La5GdPtMg2 (Amm2)

This crystal was built from La6PtIn2 (P-62m) by replacing In by Mg, then replacing 16.7% of the La by Gd in an ordered pattern.

Method
The geometry is from PBEsol (VASP, 500 eV cutoff) under symmetry constraints. Single-point runs followed with r2SCAN+SOC (VASP). Values from the machine-learned potential PET-OMat-S follow a separate relaxation.

Computing times, on virtual CPUs of a shared Intel Xeon server
Method | k-points | One run
PBEsol (VASP) | 4×4×8 | 38 min on 16 CPUs
r2SCAN+SOC (VASP) | 4×4×8 | 68 min on 16 CPUs
PET-OMat-S | n/a | under 1 s on 1 CPU
One run is the wall time to compute the 9-atom cell from scratch, at fixed geometry with those k-points, plus any analysis of its bands, orbitals and charges, which differs between methods.

PBEsol: Without U the 4f levels lie too near the Fermi level. r2SCAN+SOC: Without U the 4f levels lie too near the Fermi level; the spins' axis needn't be the easy one; such a functional's orbital moments tend to be too small, by 30 to 50% in metallic Fe and Co and several times over in CoO; the orbital moments and any gap depend on which of an open shell's states the run finds, which needn't be the lowest. The spins were started parallel, and another order may lie lower.

Structure
data_La5GdPtMg2
_symmetry_space_group_name_H-M 'Amm2'
_symmetry_Int_Tables_number 38
_cell_length_a 3.688
_cell_length_b 15.893
_cell_length_c 9.145
_cell_angle_alpha 90
_cell_angle_beta 90
_cell_angle_gamma 90
loop_
_atom_site_label
_atom_site_fract_x
_atom_site_fract_y
_atom_site_fract_z
Mg1 0.5 0.1615 0.4964
Gd1 0 0 0.3866
La1 0 0.3053 0.305
La2 0.5 0 0.7542
La3 0.5 0.1265 0.1244
Pt1 0 0 0.0075

Properties
Method | Formation energy (eV/atom) | Spin moment per atom (μB) | Volume per atom (Å³) | Bulk modulus (GPa)
PBEsol | −0.270 | 0.84 | 29.78 | n/a
r2SCAN+SOC | n/a | 0.94 | n/a | n/a
PET-OMat-S | −0.283 | n/a | 31.94 | 29

It has no band gap in PBEsol.

Stability
At 0 K, PET-OMat-S finds it unstable, with imaginary vibration in a supercell of 36 atoms (down to 30i cm⁻¹).